Relaxed structures: Ta2O5

The crystal structure of Ta2O5 was changed from Cmmm to P2/m or I4/mmm. The composition was held, and the atoms and the lattice relaxed within each structure's symmetry.

Ta2O5 (I4/mmm), unstable to distortion according to a learned potential, relaxed in PBEsol (VASP):
{"group": "I4/mmm", "cell": {"a": 5.251, "c": 9.588}, "sites": [["O", "2a", 0, 0, 0], ["O", "8f", 0.25, 0.25, 0.25], ["Ta", "4e", 0, 0, 0.1968]]}

Ta2O5 (I4/mmm), unstable to distortion according to a learned potential, relaxed in TPSS (VASP):
{"group": "I4/mmm", "cell": {"a": 5.291, "c": 9.621}, "sites": [["O", "2a", 0, 0, 0], ["O", "8f", 0.25, 0.25, 0.25], ["Ta", "4e", 0, 0, 0.1974]]}
